Relaxed structures: In2O3

A uniaxial stress strained In2O3 along [001]. Positive strain is tensile. The atoms and the rest of the lattice relaxed, so that the only stress is the imposed one.

In2O3 (C2/m), -1% uniaxial strain along [001], relaxed in PBEsol (VASP):
{"group": "C2/m", "cell": {"a": 12.179, "b": 3.324, "c": 6.795, "beta": 106.41}, "sites": [["In", "4i", 0.1314, 0, 0.8236], ["In", "4i", 0.1492, 0.5, 0.325], ["O", "4i", 0.0265, 0.5, 0.798], ["O", "4i", 0.1601, 0, 0.5317], ["O", "4i", 0.2073, 0, 0.1447]]}

In2O3 (C2/m), -0.5% uniaxial strain along [001], relaxed in PBEsol (VASP):
{"group": "C2/m", "cell": {"a": 12.15, "b": 3.319, "c": 6.83, "beta": 106.36}, "sites": [["In", "4i", 0.1321, 0, 0.8243], ["In", "4i", 0.1491, 0.5, 0.326], ["O", "4i", 0.0266, 0.5, 0.7986], ["O", "4i", 0.1599, 0, 0.5321], ["O", "4i", 0.2077, 0, 0.1448]]}

In2O3 (C2/m), +0.5% uniaxial strain along [001], relaxed in PBEsol (VASP):
{"group": "C2/m", "cell": {"a": 12.09, "b": 3.309, "c": 6.898, "beta": 106.27}, "sites": [["In", "4i", 0.1336, 0, 0.8256], ["In", "4i", 0.149, 0.5, 0.328], ["O", "4i", 0.0269, 0.5, 0.7996], ["O", "4i", 0.1596, 0, 0.5328], ["O", "4i", 0.2083, 0, 0.1451]]}

In2O3 (C2/m), +1% uniaxial strain along [001], relaxed in PBEsol (VASP):
{"group": "C2/m", "cell": {"a": 12.061, "b": 3.304, "c": 6.933, "beta": 106.23}, "sites": [["In", "4i", 0.1343, 0, 0.8263], ["In", "4i", 0.1489, 0.5, 0.329], ["O", "4i", 0.027, 0.5, 0.8], ["O", "4i", 0.1595, 0, 0.5332], ["O", "4i", 0.2086, 0, 0.1452]]}

In2O3 (C2/m), +1% uniaxial strain along [001], other dimensions held, relaxed in PBEsol (VASP):
{"group": "C2/m", "cell": {"a": 12.129, "b": 3.314, "c": 6.933, "beta": 106.48}, "sites": [["In", "4i", 0.1339, 0, 0.8251], ["In", "4i", 0.1489, 0.5, 0.328], ["O", "4i", 0.0271, 0.5, 0.7984], ["O", "4i", 0.1601, 0, 0.5329], ["O", "4i", 0.208, 0, 0.1445]]}
